Relaxed structures: Li2O

The amount of N in strained Li2O was varied, by putting it in place of one O atom in cells of 24 and 12 atoms. In each cell the atoms and the lattice normal to the strained plane relaxed.

Li2O (R-3m), under +2% of biaxial strain in the (111) plane, relaxed in r2SCAN (VASP):
{"group": "R-3m", "cell": {"a": 3.291, "c": 7.829}, "sites": [["Li", "6c", 0, 0, 0.2512], ["O", "3a", 0, 0, 0]]}

N substituting for O in Li2O (R-3m), under +2% of biaxial strain in the (111) plane, 25% N, spin-polarized, relaxed in r2SCAN (VASP):
{"group": "R-3m", "cell": {"a": 6.583, "c": 8.081}, "sites": [["Li", "6c", 0, 0, 0.2517], ["Li", "18h", 0.004, 0.502, 0.2463], ["N", "3a", 0, 0, 0], ["O", "9e", 0, 0.5, 0]]}
